Relaxed structures: Cd2SeTe

The crystal structure of Cd2SeTe was changed from P3m1 to R3m or P-4m2. The composition was held, and the atoms and the lattice relaxed within each structure's symmetry.

Cd2SeTe (P3m1), relaxed in PBEsol (GPAW):
{"group": "P3m1", "cell": {"a": 4.438, "c": 21.709}, "sites": [["Cd", "1a", 0, 0, 0.502], ["Cd", "1a", 0, 0, 0.9918], ["Cd", "1b", "1/3", "2/3", 0.1679], ["Cd", "1b", "1/3", "2/3", 0.6583], ["Cd", "1c", "2/3", "1/3", 0.3447], ["Cd", "1c", "2/3", "1/3", 0.835], ["Se", "1a", 0, 0, 0.3805], ["Se", "1a", 0, 0, 0.8709], ["Se", "1b", "1/3", "2/3", 0.5374], ["Te", "1b", "1/3", "2/3", 0.0396], ["Te", "1c", "2/3", "1/3", 0.2158], ["Te", "1c", "2/3", "1/3", 0.7061]]}
